Cubic LiCu3TiS4 from first principles

LiCu3TiS4 was modelled from LiCu3TiTe4 (P-43m; itself a constructed crystal) by replacing Te by S.

Method
The geometry is from HSE06 (our DFT code, 420 eV cutoff) under symmetry constraints. Values from r2SCAN (our DFT code) and the machine-learned potential PET-MAD-S 1.6 follow a separate relaxation.

Computing times, on virtual CPUs of a shared AMD EPYC server
Method | k-points | One run
HSE06 (our DFT code) | 4×4×4 | 43 s on 2 CPUs
r2SCAN (our DFT code) | 4×4×4 | 23 s on 1 CPU
HLE17 (VASP) | 4×4×4 | not given
HISS (our DFT code) | 3×3×3 | 51 s on 1 CPU
PET-MAD-S 1.6 | n/a | under 1 s on 1 CPU
One run is the wall time to compute the 9-atom cell from scratch, at fixed geometry with those k-points, plus any analysis of its bands, orbitals and charges, which differs between methods. Semilocal runs correct the energies, forces and stresses of HISS (our DFT code) for a coarse k-mesh, and a single run's time leaves them out.

The formation energy's elemental references include the S8 molecule.

Structure
The crystal is cubic (P-43m). Its primitive cell in JSON:
{"lattice_angstrom": [[-3.9041, 2.254, 3.1876], [0.0, -4.508, 3.1876], [3.9041, 2.254, 3.1876]], "species": ["Li", "Ti", "Cu", "Cu", "Cu", "S", "S", "S", "S"], "fractional": [[0.0, 0.0, 0.0], [0.5, 0.5, 0.5], [0.0, 0.5, 0.5], [0.5, 0.0, 0.5], [0.5, 0.5, 0.0], [0.2631, 0.2631, 0.2631], [0.2631, 0.7369, 0.7369], [0.7369, 0.7369, 0.2631], [0.7369, 0.2631, 0.7369]]}

Properties
Band gap (eV): HSE06 gives 2.60, r2SCAN gives 1.72
Formation energy (eV/atom): HSE06 gives −0.992, r2SCAN gives −0.989, PET-MAD-S 1.6 gives −0.994
Volume per atom (Å³): HSE06 gives 18.70, r2SCAN gives 18.22, PET-MAD-S 1.6 gives 18.30
Bulk modulus (GPa): PET-MAD-S 1.6 gives 55

In HSE06 the gap is indirect.

Experiment
The measured lattice constant a is 5.5064 Å at 293 K (Quintero et al., 2022), while HSE06 gives 5.521 Å. The measured band gap is 2.23 eV (Quintero et al., 2022), while HSE06 gives 2.60 eV.

Stability
At 0 K, HSE06 finds no imaginary vibration at the zone centre.